Relaxed structures: Y2PdGa7

One point defect at a time was put into Y2PdGa7: Ga vacancy (site 5 of 5); Y vacancy; Ga-on-Y antisite. The perfect cell has 30 atoms. Its lattice was held, and the atoms relaxed.

Y2PdGa7 (P-4m2), relaxed in r2SCAN:
{"group": "P-4m2", "cell": {"a": 4.175, "c": 10.659}, "sites": [["Ga", "1b", 0.5, 0.5, 0], ["Ga", "1c", 0.5, 0.5, 0.5], ["Ga", "1d", 0, 0, 0.5], ["Ga", "2g", 0, 0.5, 0.1335], ["Ga", "2g", 0, 0.5, 0.3595], ["Pd", "1a", 0, 0, 0], ["Y", "2g", 0, 0.5, 0.7561]]}

Y2PdGa7 (P-4m2), relaxed in PBEsol:
{"group": "P-4m2", "cell": {"a": 4.136, "c": 10.643}, "sites": [["Ga", "1b", 0.5, 0.5, 0], ["Ga", "1c", 0.5, 0.5, 0.5], ["Ga", "1d", 0, 0, 0.5], ["Ga", "2g", 0, 0.5, 0.1337], ["Ga", "2g", 0, 0.5, 0.3584], ["Pd", "1a", 0, 0, 0], ["Y", "2g", 0, 0.5, 0.7539]]}

A neutral Y vacancy in Y2PdGa7 (P-4m2), 30-atom cell, relaxed in r2SCAN:
29
Lattice="4.1751 4.1751 0 -4.1751 8.3502 0 0 0 10.6594" pbc="T T T"
Ga -2.088 6.263 0.019
Ga 2.044 6.257 0.015
Pd 0 8.35 0.048
Ga -2.044 10.444 0.015
Ga -2.014 4.146 1.419
Ga 2.088 4.175 1.43
Ga -2.161 8.38 1.419
Y 0.013 6.275 2.641
Y -0.013 10.426 2.641
Ga -2.024 4.142 3.824
Ga 2.088 4.175 3.836
Ga -2.151 8.383 3.824
Ga -0.013 0.036 5.338
Ga 2.044 2.088 5.319
Ga 0.013 4.139 5.338
Ga -2.088 6.263 5.321
Ga 2.131 6.262 5.319
Ga 0 8.35 5.29
Ga 0.025 6.26 6.796
Ga -0.025 10.44 6.796
Ga 0 2.088 6.894
Y -2.066 4.18 8.035
Y -2.109 8.346 8.035
Y 2.088 4.175 8.095
Ga -0.015 6.334 9.197
Ga 0.015 10.367 9.197
Ga 0 2.088 9.321
Pd 0.024 4.272 10.596
Pd -0.024 12.428 10.596

A neutral Y vacancy in Y2PdGa7 (P-4m2), 30-atom cell, relaxed in PBEsol:
29
Lattice="4.1358 4.1358 0 -4.1358 8.2716 0 0 0 10.6435" pbc="T T T"
Ga -2.068 6.204 0.032
Ga 2.008 6.192 0
Ga -2.008 10.351 0
Pd 0 8.272 0.058
Ga -1.986 4.094 1.418
Ga 2.068 4.136 1.432
Ga -2.15 8.313 1.418
Y 0 6.226 2.652
Y 0 10.318 2.652
Ga -1.994 4.088 3.807
Ga 2.068 4.136 3.823
Ga -2.142 8.319 3.807
Ga -0.016 0.033 5.342
Ga 2.031 2.072 5.325
Ga 0.016 4.103 5.342
Ga -2.068 6.204 5.3
Ga 2.105 6.199 5.325
Ga 0 8.272 5.27
Ga 0.016 6.208 6.794
Ga -0.016 10.335 6.794
Ga 0 2.068 6.906
Y -2.045 4.139 8.007
Y -2.091 8.269 8.007
Y 2.068 4.136 8.066
Ga -0.031 6.285 9.174
Ga 0.031 10.258 9.174
Ga 0 2.068 9.315
Pd 0.028 4.241 10.578
Pd -0.028 12.303 10.578

A neutral Ga-on-Y antisite in Y2PdGa7 (P-4m2), 30-atom cell, relaxed in r2SCAN (doubtful: the cell's symmetry or starting geometry may have kept it from a lower structure):
30
Lattice="4.1751 4.1751 0 -4.1751 8.3502 0 0 0 10.6594" pbc="T T T"
Pd 0.021 4.248 0.002
Pd 0 8.35 0.022
Pd -0.021 12.452 0.002
Ga -2.088 6.263 0.07
Ga 2.1 8.311 1.437
Ga -2.1 8.39 1.437
Ga 2.088 4.175 1.47
Ga 0 2.088 2.017
Y -0.012 6.272 2.681
Y 0.012 10.429 2.681
Ga -2.032 4.113 3.851
Ga 2.088 4.175 3.873
Ga -2.143 8.412 3.851
Ga -2.088 6.263 5.319
Ga 0 8.35 5.33
Ga -0.005 0.045 5.353
Ga 2.057 2.096 5.36
Ga 0.005 4.13 5.353
Ga 2.118 6.254 5.36
Ga 0.002 6.243 6.809
Ga -0.002 10.458 6.809
Ga 0 2.088 6.918
Y 2.088 4.175 8.099
Y 2.092 8.333 8.062
Y -2.092 8.367 8.062
Ga -0.076 6.299 9.201
Ga 0.076 10.402 9.201
Ga 0 2.088 9.339
Ga 1.974 6.243 10.631
Ga -1.974 10.457 10.631

A neutral Ga-on-Y antisite in Y2PdGa7 (P-4m2), 30-atom cell, relaxed in PBEsol (doubtful: the cell's symmetry or starting geometry may have kept it from a lower structure):
30
Lattice="4.1358 4.1358 0 -4.1358 8.2716 0 0 0 10.6435" pbc="T T T"
Pd 0.013 4.211 0.002
Pd 0 8.272 0.016
Pd -0.013 12.332 0.002
Ga -2.068 6.204 0.075
Ga 2.077 8.227 1.434
Ga -2.077 8.316 1.434
Ga 2.068 4.136 1.455
Ga 0 2.068 2.125
Y -0.02 6.216 2.686
Y 0.02 10.327 2.686
Ga -2.002 4.055 3.829
Ga 2.068 4.136 3.845
Ga -2.134 8.353 3.829
Ga -0.009 0.044 5.349
Ga 0.009 4.092 5.349
Ga -2.068 6.204 5.292
Ga 0 8.272 5.31
Ga 2.045 2.085 5.362
Ga 2.091 6.186 5.362
Ga -0.007 6.187 6.804
Ga 0.007 10.356 6.804
Ga 0 2.068 6.924
Y -2.071 8.292 8.031
Y 2.071 8.251 8.031
Y 2.068 4.136 8.074
Ga -0.085 6.24 9.18
Ga 0.085 10.304 9.18
Ga 0 2.068 9.328
Ga 1.955 6.186 10.606
Ga -1.955 10.358 10.606
